Relaxed structures: In3SbTe2

Hydrostatic pressure was applied to In3SbTe2. The atoms and the lattice relaxed at each pressure.

In3SbTe2 (Immm), relaxed in optB88-vdW (VASP):
{"group": "Immm", "cell": {"a": 4.416, "b": 6.212, "c": 13.247}, "sites": [["In", "2a", 0, 0, 0], ["In", "4i", 0, 0, 0.3407], ["Sb", "2d", 0, 0.5, 0], ["Te", "4j", 0, 0.5, 0.328]]}

In3SbTe2 (Immm), relaxed in vdW-DF2 (VASP):
{"group": "Immm", "cell": {"a": 4.611, "b": 6.497, "c": 13.859}, "sites": [["In", "2a", 0, 0, 0], ["In", "4i", 0, 0, 0.3398], ["Sb", "2d", 0, 0.5, 0], ["Te", "4j", 0, 0.5, 0.3267]]}

In3SbTe2 (Immm), relaxed in r2SCAN+SOC (our DFT code):
{"group": "Immm", "cell": {"a": 4.374, "b": 6.148, "c": 13.123}, "sites": [["In", "2a", 0, 0, 0], ["In", "4i", 0, 0, 0.3416], ["Sb", "2d", 0, 0.5, 0], ["Te", "4j", 0, 0.5, 0.3282]]}

In3SbTe2 (Immm), relaxed in HSE06 (our DFT code):
{"group": "Immm", "cell": {"a": 4.342, "b": 6.13, "c": 13.127}, "sites": [["In", "2a", 0, 0, 0], ["In", "4i", 0, 0, 0.3416], ["Sb", "2d", 0, 0.5, 0], ["Te", "4j", 0, 0.5, 0.328]]}

In3SbTe2 (Immm), relaxed in HISS+SOC (our DFT code):
{"group": "Immm", "cell": {"a": 4.326, "b": 6.107, "c": 13.096}, "sites": [["In", "2a", 0, 0, 0], ["In", "4i", 0, 0, 0.3418], ["Sb", "2d", 0, 0.5, 0], ["Te", "4j", 0, 0.5, 0.3279]]}

In3SbTe2 (Immm), relaxed in rev-vdW-DF2 (CP2K):
{"group": "Immm", "cell": {"a": 4.414, "b": 6.22, "c": 13.241}, "sites": [["In", "2a", 0, 0, 0], ["In", "4i", 0, 0, 0.3395], ["Sb", "2d", 0, 0.5, 0], ["Te", "4j", 0, 0.5, 0.3285]]}

In3SbTe2 (Immm), at 0.5 GPa, relaxed in r2SCAN (our DFT code):
{"group": "Immm", "cell": {"a": 4.358, "b": 6.125, "c": 13.076}, "sites": [["In", "2a", 0, 0, 0], ["In", "4i", 0, 0, 0.3414], ["Sb", "2d", 0, 0.5, 0], ["Te", "4j", 0, 0.5, 0.3282]]}

In3SbTe2 (Immm), at 0.5 GPa, relaxed in PBEsol (our DFT code):
{"group": "Immm", "cell": {"a": 4.316, "b": 6.069, "c": 12.922}, "sites": [["In", "2a", 0, 0, 0], ["In", "4i", 0, 0, 0.3406], ["Sb", "2d", 0, 0.5, 0], ["Te", "4j", 0, 0.5, 0.3286]]}

In3SbTe2 (Immm), at 0.5 GPa, relaxed in vdW-DF2 (VASP):
{"group": "Immm", "cell": {"a": 4.586, "b": 6.462, "c": 13.781}, "sites": [["In", "2a", 0, 0, 0], ["In", "4i", 0, 0, 0.3399], ["Sb", "2d", 0, 0.5, 0], ["Te", "4j", 0, 0.5, 0.3269]]}

In3SbTe2 (Immm), at 0.5 GPa, relaxed in r2SCAN+SOC (our DFT code):
{"group": "Immm", "cell": {"a": 4.359, "b": 6.129, "c": 13.079}, "sites": [["In", "2a", 0, 0, 0], ["In", "4i", 0, 0, 0.3415], ["Sb", "2d", 0, 0.5, 0], ["Te", "4j", 0, 0.5, 0.3283]]}

In3SbTe2 (Immm), at 0.5 GPa, relaxed in HISS+SOC (our DFT code):
{"group": "Immm", "cell": {"a": 4.314, "b": 6.087, "c": 13.056}, "sites": [["In", "2a", 0, 0, 0], ["In", "4i", 0, 0, 0.3419], ["Sb", "2d", 0, 0.5, 0], ["Te", "4j", 0, 0.5, 0.3281]]}

In3SbTe2 (Immm), at 1 GPa, relaxed in r2SCAN (our DFT code):
{"group": "Immm", "cell": {"a": 4.344, "b": 6.107, "c": 13.034}, "sites": [["In", "2a", 0, 0, 0], ["In", "4i", 0, 0, 0.3414], ["Sb", "2d", 0, 0.5, 0], ["Te", "4j", 0, 0.5, 0.3283]]}

In3SbTe2 (Immm), at 1 GPa, relaxed in PBEsol (our DFT code):
{"group": "Immm", "cell": {"a": 4.304, "b": 6.051, "c": 12.88}, "sites": [["In", "2a", 0, 0, 0], ["In", "4i", 0, 0, 0.3406], ["Sb", "2d", 0, 0.5, 0], ["Te", "4j", 0, 0.5, 0.3287]]}

In3SbTe2 (Immm), at 1 GPa, relaxed in vdW-DF2 (VASP):
{"group": "Immm", "cell": {"a": 4.563, "b": 6.429, "c": 13.712}, "sites": [["In", "2a", 0, 0, 0], ["In", "4i", 0, 0, 0.34], ["Sb", "2d", 0, 0.5, 0], ["Te", "4j", 0, 0.5, 0.3271]]}

In3SbTe2 (Immm), at 1 GPa, relaxed in r2SCAN+SOC (our DFT code):
{"group": "Immm", "cell": {"a": 4.345, "b": 6.111, "c": 13.037}, "sites": [["In", "2a", 0, 0, 0], ["In", "4i", 0, 0, 0.3414], ["Sb", "2d", 0, 0.5, 0], ["Te", "4j", 0, 0.5, 0.3284]]}

In3SbTe2 (Immm), at 1 GPa, relaxed in HISS+SOC (our DFT code):
{"group": "Immm", "cell": {"a": 4.302, "b": 6.068, "c": 13.011}, "sites": [["In", "2a", 0, 0, 0], ["In", "4i", 0, 0, 0.3418], ["Sb", "2d", 0, 0.5, 0], ["Te", "4j", 0, 0.5, 0.3282]]}

In3SbTe2 (Immm), at 1.5 GPa, relaxed in r2SCAN (our DFT code):
{"group": "Immm", "cell": {"a": 4.332, "b": 6.089, "c": 12.991}, "sites": [["In", "2a", 0, 0, 0], ["In", "4i", 0, 0, 0.3413], ["Sb", "2d", 0, 0.5, 0], ["Te", "4j", 0, 0.5, 0.3284]]}

In3SbTe2 (Immm), at 1.5 GPa, relaxed in PBEsol (our DFT code):
{"group": "Immm", "cell": {"a": 4.291, "b": 6.034, "c": 12.84}, "sites": [["In", "2a", 0, 0, 0], ["In", "4i", 0, 0, 0.3405], ["Sb", "2d", 0, 0.5, 0], ["Te", "4j", 0, 0.5, 0.3288]]}

In3SbTe2 (Immm), at 1.5 GPa, relaxed in vdW-DF2 (VASP):
{"group": "Immm", "cell": {"a": 4.542, "b": 6.398, "c": 13.647}, "sites": [["In", "2a", 0, 0, 0], ["In", "4i", 0, 0, 0.3401], ["Sb", "2d", 0, 0.5, 0], ["Te", "4j", 0, 0.5, 0.3273]]}

In3SbTe2 (Immm), at 1.5 GPa, relaxed in r2SCAN+SOC (our DFT code):
{"group": "Immm", "cell": {"a": 4.332, "b": 6.093, "c": 12.996}, "sites": [["In", "2a", 0, 0, 0], ["In", "4i", 0, 0, 0.3414], ["Sb", "2d", 0, 0.5, 0], ["Te", "4j", 0, 0.5, 0.3284]]}

In3SbTe2 (Immm), at 1.5 GPa, relaxed in HISS+SOC (our DFT code):
{"group": "Immm", "cell": {"a": 4.286, "b": 6.053, "c": 12.985}, "sites": [["In", "2a", 0, 0, 0], ["In", "4i", 0, 0, 0.3416], ["Sb", "2d", 0, 0.5, 0], ["Te", "4j", 0, 0.5, 0.3283]]}

In3SbTe2 (Immm), at 2 GPa, relaxed in r2SCAN (our DFT code):
{"group": "Immm", "cell": {"a": 4.32, "b": 6.073, "c": 12.952}, "sites": [["In", "2a", 0, 0, 0], ["In", "4i", 0, 0, 0.3413], ["Sb", "2d", 0, 0.5, 0], ["Te", "4j", 0, 0.5, 0.3285]]}

In3SbTe2 (Immm), at 2 GPa, relaxed in PBEsol (our DFT code):
{"group": "Immm", "cell": {"a": 4.279, "b": 6.018, "c": 12.804}, "sites": [["In", "2a", 0, 0, 0], ["In", "4i", 0, 0, 0.3405], ["Sb", "2d", 0, 0.5, 0], ["Te", "4j", 0, 0.5, 0.3289]]}

In3SbTe2 (Immm), at 2 GPa, relaxed in optB88-vdW (VASP):
{"group": "Immm", "cell": {"a": 4.357, "b": 6.129, "c": 13.059}, "sites": [["In", "2a", 0, 0, 0], ["In", "4i", 0, 0, 0.3407], ["Sb", "2d", 0, 0.5, 0], ["Te", "4j", 0, 0.5, 0.3283]]}

In3SbTe2 (Immm), at 2 GPa, relaxed in vdW-DF2 (VASP):
{"group": "Immm", "cell": {"a": 4.522, "b": 6.37, "c": 13.586}, "sites": [["In", "2a", 0, 0, 0], ["In", "4i", 0, 0, 0.3402], ["Sb", "2d", 0, 0.5, 0], ["Te", "4j", 0, 0.5, 0.3274]]}

In3SbTe2 (Immm), at 2 GPa, relaxed in r2SCAN+SOC (our DFT code):
{"group": "Immm", "cell": {"a": 4.32, "b": 6.076, "c": 12.958}, "sites": [["In", "2a", 0, 0, 0], ["In", "4i", 0, 0, 0.3413], ["Sb", "2d", 0, 0.5, 0], ["Te", "4j", 0, 0.5, 0.3285]]}

In3SbTe2 (Immm), at 2 GPa, relaxed in HSE06 (our DFT code):
{"group": "Immm", "cell": {"a": 4.288, "b": 6.056, "c": 12.975}, "sites": [["In", "2a", 0, 0, 0], ["In", "4i", 0, 0, 0.3414], ["Sb", "2d", 0, 0.5, 0], ["Te", "4j", 0, 0.5, 0.3284]]}

In3SbTe2 (Immm), at 2 GPa, relaxed in HISS+SOC (our DFT code):
{"group": "Immm", "cell": {"a": 4.274, "b": 6.037, "c": 12.951}, "sites": [["In", "2a", 0, 0, 0], ["In", "4i", 0, 0, 0.3416], ["Sb", "2d", 0, 0.5, 0], ["Te", "4j", 0, 0.5, 0.3284]]}

In3SbTe2 (Immm), at 2 GPa, relaxed in rev-vdW-DF2 (CP2K):
{"group": "Immm", "cell": {"a": 4.356, "b": 6.137, "c": 13.058}, "sites": [["In", "2a", 0, 0, 0], ["In", "4i", 0, 0, 0.3396], ["Sb", "2d", 0, 0.5, 0], ["Te", "4j", 0, 0.5, 0.3288]]}
